Relaxed structures: LaTaO4

One point defect at a time was put into LaTaO4: O vacancy (site 3 of 4); Cu interstitial. The perfect cell has 24 atoms. Its lattice was held, and the atoms relaxed.

A neutral O vacancy (site 3 of 4) in LaTaO4 (P21/c), 24-atom cell, relaxed in PBE (VASP):
23
Lattice="0 -5.5905 0 -7.7641 0 -0.0125 1.5256 0 -7.7128" pbc="T T T"
La -3.737 -4.261 -6.953
O -1.246 -2.776 -6.655
O -1.702 -5.447 -6.383
Ta -0.086 -4.248 -6.21
O -6.137 -3.274 -6.146
O 0.74 -0.479 -5.622
Ta -5.437 -1.532 -5.376
O -3.76 -2.75 -5.108
O -4.234 -0.077 -4.967
La -1.839 -1.506 -4.635
O -0.445 -3.738 -4.265
O -5.782 -1.982 -3.477
La -4.387 -4.072 -3.096
O -2.091 -5.499 -2.823
O -2.421 -2.839 -2.561
Ta -0.824 -4.084 -2.333
O -6.951 -5.183 -2.2
O -0.055 -2.355 -1.553
Ta -6.138 -1.336 -1.526
O -4.592 -0.106 -1.247
O -4.902 -2.752 -1.071
La -2.534 -1.232 -0.751
O -1.294 -4.65 -0.43

A neutral Cu interstitial in LaTaO4 (P21/c), 24-atom cell, relaxed in PBE (VASP):
25
Lattice="0 -5.5905 0 -7.7641 0 -0.0125 1.5256 0 -7.7128" pbc="T T T"
O -4.922 -1.021 -7.316
La -3.792 -4.408 -6.999
O -1.218 -2.647 -6.716
O -1.696 -5.378 -6.436
Ta -0.14 -4.121 -6.215
O -6.101 -3.338 -6.071
O 0.719 -0.507 -5.641
Ta -5.314 -1.583 -5.446
O -3.709 -2.776 -5.213
O -4.12 -0.112 -4.901
La -1.878 -1.429 -4.66
O -0.519 -3.56 -4.298
Cu -6.97 -5.546 -3.884
O -5.657 -1.941 -3.458
La -4.297 -4.073 -3.096
O -2.057 -5.39 -2.854
O -2.466 -2.726 -2.543
Ta -0.862 -3.919 -2.311
O -6.895 -4.996 -2.115
O -0.075 -2.165 -1.684
Ta -6.036 -1.382 -1.542
O -4.48 -0.124 -1.32
O -4.958 -2.855 -1.04
La -2.384 -1.094 -0.757
O -1.254 -4.481 -0.44
